Relaxed structures: Ge2Si

Films of Ge2Si were cut with (100) or (110) faces. Hydrogen caps every broken bond. Indices refer to the conventional cell of the ordered crystal (Cmc21). On the hexagonal axes of the simpler crystal in which Si and Ge aren't told apart, (100) is of the type {11-20} and (110) is of the type {11-20}. The in-plane lattice was held at the bulk's, and all atoms relaxed.

Ge2Si (Cmc21), relaxed in HSE06 (VASP):
{"group": "Cmc2_1", "cell": {"a": 11.811, "b": 6.818, "c": 6.5}, "sites": [["Ge", "4a", 0, 0.3273, 0.0574], ["Ge", "4a", 0, 0.3319, 0.4368], ["Ge", "8b", 0.1696, 0.1638, 0.5656], ["Si", "8b", 0.1675, 0.1657, 0.9373]]}

Ge2Si (Cmc21), relaxed in PBEsol (GPAW):
{"group": "Cmc2_1", "cell": {"a": 11.822, "b": 6.826, "c": 6.508}, "sites": [["Ge", "4a", 0, 0.3277, 0.9425], ["Ge", "4a", 0, 0.3318, 0.5634], ["Ge", "8b", 0.1695, 0.1639, 0.4343], ["Si", "8b", 0.1675, 0.1659, 0.0627]]}

Ge2Si (Cmc21), relaxed in r2SCAN (VASP):
{"group": "Cmc2_1", "cell": {"a": 11.798, "b": 6.812, "c": 6.5}, "sites": [["Ge", "4a", 0, 0.3273, 0.9424], ["Ge", "4a", 0, 0.332, 0.5634], ["Ge", "8b", 0.1696, 0.1638, 0.4342], ["Si", "8b", 0.1675, 0.1658, 0.0628]]}

The (100) surface of Ge2Si (Cmc21), 11.8 Å film, hydrogen-capped, relaxed in HSE06 (VASP):
32
Lattice="6.8262 0 0 0 6.506 0 0 0 25.4232" pbc="T T F"
H 1.578 3.189 6.535
H 5.249 6.442 6.535
H 1.553 0.064 6.613
H 5.274 3.317 6.613
Ge 4.514 0.437 7.791
Si 4.535 2.831 7.814
Ge 2.312 3.69 7.791
Si 2.291 6.084 7.814
Ge 1.172 0.374 9.767
Ge 1.148 2.837 9.763
Ge 5.655 3.627 9.767
Ge 5.678 6.09 9.763
Si 4.547 2.844 11.738
Si 2.279 6.097 11.738
Ge 4.53 0.425 11.761
Ge 2.296 3.678 11.761
Ge 1.117 0.425 13.662
Si 1.134 2.844 13.685
Ge 5.709 3.678 13.662
Si 5.692 6.097 13.685
Ge 4.585 0.374 15.656
Ge 4.561 2.837 15.66
Ge 2.241 3.627 15.656
Ge 2.265 6.09 15.66
Ge 1.101 0.437 17.633
Si 1.122 2.831 17.609
Ge 5.725 3.69 17.633
Si 5.704 6.084 17.609
H 4.966 0.064 18.811
H 1.861 3.317 18.811
H 4.991 3.189 18.888
H 1.836 6.442 18.888

The (100) surface of Ge2Si (Cmc21), 11.8 Å film, hydrogen-capped, relaxed in PBEsol (GPAW):
32
Lattice="6.8245 0 0 0 6.509 0 0 0 25.4232" pbc="T T F"
H 1.554 3.172 6.518
H 5.271 6.426 6.518
H 1.539 0.079 6.595
H 5.286 3.333 6.595
Ge 4.518 0.436 7.788
Si 4.536 2.834 7.806
Ge 2.307 3.69 7.788
Si 2.289 6.089 7.806
Ge 1.17 0.376 9.764
Ge 1.146 2.838 9.762
Ge 5.654 3.631 9.764
Ge 5.678 6.092 9.762
Si 4.546 2.845 11.736
Si 2.279 6.1 11.736
Ge 4.531 0.426 11.758
Ge 2.294 3.681 11.758
Ge 1.119 0.426 13.665
Si 1.133 2.845 13.687
Ge 5.706 3.681 13.665
Si 5.691 6.1 13.687
Ge 4.583 0.376 15.659
Ge 4.558 2.838 15.662
Ge 2.242 3.631 15.659
Ge 2.266 6.092 15.662
Ge 1.106 0.436 17.635
Si 1.124 2.834 17.617
Ge 5.719 3.69 17.635
Si 5.701 6.089 17.617
H 4.951 0.079 18.828
H 1.873 3.333 18.828
H 4.966 3.172 18.905
H 1.858 6.426 18.905

The (100) surface of Ge2Si (Cmc21), 11.8 Å film, hydrogen-capped, relaxed in r2SCAN (VASP):
32
Lattice="6.8112 0 0 0 6.5006 0 0 0 25.4232" pbc="T T F"
H 1.564 3.183 6.548
H 5.247 6.433 6.548
H 1.551 0.069 6.616
H 5.26 3.32 6.616
Ge 4.509 0.437 7.8
Si 4.524 2.828 7.817
Ge 2.303 3.687 7.8
Si 2.287 6.079 7.817
Ge 1.172 0.375 9.768
Ge 1.14 2.833 9.767
Ge 5.639 3.626 9.768
Ge 5.671 6.083 9.767
Si 4.535 2.84 11.737
Si 2.276 6.09 11.737
Ge 4.524 0.424 11.761
Ge 2.288 3.675 11.761
Ge 1.118 0.424 13.662
Si 1.129 2.84 13.686
Ge 5.693 3.675 13.662
Si 5.682 6.09 13.686
Ge 4.578 0.375 15.655
Ge 4.546 2.833 15.656
Ge 2.233 3.626 15.655
Ge 2.265 6.083 15.656
Ge 1.103 0.437 17.623
Si 1.118 2.828 17.607
Ge 5.708 3.687 17.623
Si 5.693 6.079 17.607
H 4.956 0.069 18.807
H 1.855 3.32 18.807
H 4.97 3.183 18.875
H 1.841 6.433 18.875

The (110) surface of Ge2Si (Cmc21), 11.8 Å film, hydrogen-capped, relaxed in HSE06 (VASP):
32
Lattice="6.826 0 0 0 6.506 0 0 0 25.4132" pbc="T T F"
H 5.261 0.059 6.562
H 5.251 3.142 6.584
H 1.613 3.316 6.576
H 1.536 6.446 6.56
Ge 2.254 0.438 7.826
Si 2.28 2.834 7.819
Ge 4.525 3.638 7.846
Ge 4.533 6.082 7.828
Ge 1.115 3.682 9.726
Ge 5.709 0.427 9.793
Si 5.696 2.843 9.769
Si 1.129 6.096 9.754
Ge 2.295 0.374 11.691
Ge 2.28 2.842 11.714
Ge 4.59 3.68 11.723
Si 4.562 6.099 11.724
Ge 5.648 0.427 13.69
Si 5.676 2.846 13.69
Ge 1.117 3.627 13.722
Ge 1.132 6.095 13.7
Ge 4.529 3.681 15.62
Si 4.542 6.096 15.644
Ge 2.297 0.429 15.688
Si 2.283 2.843 15.66
Ge 5.714 0.385 17.567
Ge 5.705 2.829 17.585
Ge 1.158 3.691 17.587
Si 1.132 6.087 17.594
H 1.799 0.063 18.837
H 4.987 6.395 18.829
H 1.876 3.193 18.853
H 4.977 3.312 18.851

The (110) surface of Ge2Si (Cmc21), 11.8 Å film, hydrogen-capped, relaxed in PBEsol (GPAW):
32
Lattice="6.824 0 0 0 6.509 0 0 0 25.4132" pbc="T T F"
H 5.28 0.076 6.54
H 1.516 6.429 6.538
H 5.272 3.128 6.56
H 1.591 3.333 6.558
Ge 2.253 0.437 7.818
Si 2.275 2.837 7.808
Ge 4.525 3.64 7.836
Ge 4.532 6.085 7.82
Ge 1.115 3.684 9.723
Ge 5.705 0.428 9.787
Si 5.694 2.845 9.765
Si 1.128 6.099 9.75
Ge 2.293 0.376 11.692
Ge 2.279 2.842 11.711
Ge 4.587 3.682 11.72
Si 4.56 6.101 11.722
Ge 5.648 0.428 13.693
Si 5.675 2.847 13.691
Ge 1.118 3.631 13.722
Ge 1.132 6.097 13.702
Ge 4.53 3.682 15.626
Si 4.541 6.099 15.649
Ge 2.296 0.43 15.69
Si 2.283 2.845 15.663
Ge 5.71 0.385 17.577
Ge 5.703 2.83 17.594
Ge 1.158 3.691 17.596
Si 1.136 6.091 17.605
H 1.82 0.078 18.855
H 1.895 3.174 18.875
H 4.955 3.331 18.874
H 4.964 6.383 18.854

The (110) surface of Ge2Si (Cmc21), 11.8 Å film, hydrogen-capped, relaxed in r2SCAN (VASP):
32
Lattice="6.8109 0 0 0 6.5006 0 0 0 25.4132" pbc="T T F"
H 5.255 0.065 6.566
H 5.249 3.141 6.587
H 1.602 3.32 6.579
H 1.531 6.435 6.563
Ge 2.25 0.439 7.826
Si 2.275 2.832 7.817
Ge 4.518 3.637 7.847
Ge 4.524 6.077 7.828
Ge 1.115 3.678 9.725
Ge 5.696 0.426 9.792
Si 5.686 2.839 9.768
Si 1.127 6.089 9.753
Ge 2.288 0.373 11.692
Ge 2.276 2.837 11.712
Ge 4.582 3.676 11.721
Si 4.551 6.091 11.723
Ge 5.634 0.425 13.692
Si 5.664 2.841 13.69
Ge 1.116 3.623 13.722
Ge 1.128 6.087 13.701
Ge 4.52 3.677 15.621
Si 4.53 6.089 15.645
Ge 2.289 0.428 15.688
Si 2.278 2.839 15.66
Ge 5.698 0.387 17.566
Ge 5.692 2.827 17.585
Ge 1.155 3.689 17.587
Si 1.13 6.082 17.597
H 1.802 0.069 18.835
H 4.96 3.315 18.847
H 4.966 6.391 18.826
H 1.873 3.184 18.85
